Relaxed structures: Ni3Sn2S2

Hydrostatic pressure was applied to Ni3Sn2S2. The atoms and the lattice relaxed at each pressure.

Ni3Sn2S2 (R-3m), at 10 GPa, relaxed in PBEsol (GPAW):
{"group": "R-3m", "cell": {"a": 5.226, "c": 12.804}, "sites": [["Ni", "9e", 0, 0.5, 0], ["S", "6c", 0, 0, 0.2132], ["Sn", "3a", 0, 0, 0], ["Sn", "3b", 0, 0, 0.5]]}

Ni3Sn2S2 (R-3m), at 15 GPa, relaxed in PBEsol (GPAW):
{"group": "R-3m", "cell": {"a": 5.158, "c": 12.726}, "sites": [["Ni", "9e", 0, 0.5, 0], ["S", "6c", 0, 0, 0.2116], ["Sn", "3a", 0, 0, 0], ["Sn", "3b", 0, 0, 0.5]]}

Ni3Sn2S2 (R-3m), at 20 GPa, relaxed in PBEsol (GPAW):
{"group": "R-3m", "cell": {"a": 5.1, "c": 12.656}, "sites": [["Ni", "9e", 0, 0.5, 0], ["S", "6c", 0, 0, 0.2103], ["Sn", "3a", 0, 0, 0], ["Sn", "3b", 0, 0, 0.5]]}
